Relaxed structures: BeGaAlSe4

In BeGaAlSe4, every Ga atom was replaced by Sc, In or Tl. Each began in the structure of BeGaAlSe4, and the atoms and the lattice relaxed within its symmetry.

BeGaAlSe4 (I-4), relaxed in LDA (VASP):
{"group": "I-4", "cell": {"a": 5.342, "c": 10.498}, "sites": [["Al", "2c", 0, 0.5, 0.25], ["Be", "2a", 0, 0, 0], ["Ga", "2d", 0, 0.5, 0.75], ["Se", "8g", 0.2469, 0.7516, 0.3907]]}

BeGaAlSe4 (I-4), relaxed in BEEF-vdW (VASP):
{"group": "I-4", "cell": {"a": 5.493, "c": 10.784}, "sites": [["Al", "2c", 0, 0.5, 0.25], ["Be", "2a", 0, 0, 0], ["Ga", "2d", 0, 0.5, 0.75], ["Se", "8g", 0.2453, 0.2507, 0.1117]]}

BeScAlSe4 (I-4), relaxed in PBEsol (our DFT code):
{"group": "I-4", "cell": {"a": 5.723, "c": 10.249}, "sites": [["Al", "2c", 0, 0.5, 0.25], ["Be", "2a", 0, 0, 0], ["Sc", "2d", 0, 0.5, 0.75], ["Se", "8g", 0.226, 0.2517, 0.1099]]}

BeScAlSe4 (I-4), relaxed in LDA (VASP):
{"group": "I-4", "cell": {"a": 5.67, "c": 10.162}, "sites": [["Al", "2c", 0, 0.5, 0.25], ["Be", "2a", 0, 0, 0], ["Sc", "2d", 0, 0.5, 0.75], ["Se", "8g", 0.228, 0.2528, 0.109]]}

BeScAlSe4 (I-4), relaxed in BEEF-vdW (VASP):
{"group": "I-4", "cell": {"a": 5.806, "c": 10.513}, "sites": [["Al", "2c", 0, 0.5, 0.25], ["Be", "2a", 0, 0, 0], ["Sc", "2d", 0, 0.5, 0.75], ["Se", "8g", 0.2228, 0.2493, 0.1123]]}

BeInAlSe4 (I-4), relaxed in LDA (VASP):
{"group": "I-4", "cell": {"a": 5.525, "c": 10.541}, "sites": [["Al", "2c", 0, 0.5, 0.25], ["Be", "2a", 0, 0, 0], ["In", "2d", 0, 0.5, 0.75], ["Se", "8g", 0.2325, 0.2622, 0.1047]]}

BeInAlSe4 (I-4), relaxed in BEEF-vdW (VASP):
{"group": "I-4", "cell": {"a": 5.701, "c": 10.812}, "sites": [["Al", "2c", 0, 0.5, 0.25], ["Be", "2a", 0, 0, 0], ["In", "2d", 0, 0.5, 0.75], ["Se", "8g", 0.2254, 0.2588, 0.1075]]}

BeTlAlSe4 (I-4), relaxed in PBEsol (our DFT code):
{"group": "I-4", "cell": {"a": 5.645, "c": 10.601}, "sites": [["Al", "2c", 0, 0.5, 0.25], ["Be", "2a", 0, 0, 0], ["Se", "8g", 0.224, 0.2649, 0.103], ["Tl", "2d", 0, 0.5, 0.75]]}

BeTlAlSe4 (I-4), relaxed in LDA (VASP):
{"group": "I-4", "cell": {"a": 5.588, "c": 10.522}, "sites": [["Al", "2c", 0, 0.5, 0.25], ["Be", "2a", 0, 0, 0], ["Se", "8g", 0.226, 0.2662, 0.1021], ["Tl", "2d", 0, 0.5, 0.75]]}

BeTlAlSe4 (I-4), relaxed in BEEF-vdW (VASP):
{"group": "I-4", "cell": {"a": 5.796, "c": 10.778}, "sites": [["Al", "2c", 0, 0.5, 0.25], ["Be", "2a", 0, 0, 0], ["Se", "8g", 0.2166, 0.2631, 0.1047], ["Tl", "2d", 0, 0.5, 0.75]]}

BeScAlSe4 (I-4), held on the lattice of BeGaAlSe4, relaxed in r2SCAN (our DFT code):
{"group": "I-4", "cell": {"a": 5.427, "c": 10.697}, "sites": [["Al", "2c", 0, 0.5, 0.25], ["Be", "2a", 0, 0, 0], ["Sc", "2d", 0, 0.5, 0.75], ["Se", "8g", 0.2341, 0.2614, 0.1081]]}

BeScAlSe4 (I-4), held on the lattice of BeGaAlSe4, relaxed in PBEsol (our DFT code):
{"group": "I-4", "cell": {"a": 5.388, "c": 10.589}, "sites": [["Al", "2c", 0, 0.5, 0.25], ["Be", "2a", 0, 0, 0], ["Sc", "2d", 0, 0.5, 0.75], ["Se", "8g", 0.2356, 0.7392, 0.3948]]}

BeScAlSe4 (I-4), held on the lattice of BeGaAlSe4, relaxed in LDA (VASP):
{"group": "I-4", "cell": {"a": 5.342, "c": 10.498}, "sites": [["Al", "2c", 0, 0.5, 0.25], ["Be", "2a", 0, 0, 0], ["Sc", "2d", 0, 0.5, 0.75], ["Se", "8g", 0.2347, 0.741, 0.3956]]}

BeScAlSe4 (I-4), held on the lattice of BeGaAlSe4, relaxed in BEEF-vdW (VASP):
{"group": "I-4", "cell": {"a": 5.493, "c": 10.784}, "sites": [["Al", "2c", 0, 0.5, 0.25], ["Be", "2a", 0, 0, 0], ["Sc", "2d", 0, 0.5, 0.75], ["Se", "8g", 0.2344, 0.2607, 0.1079]]}
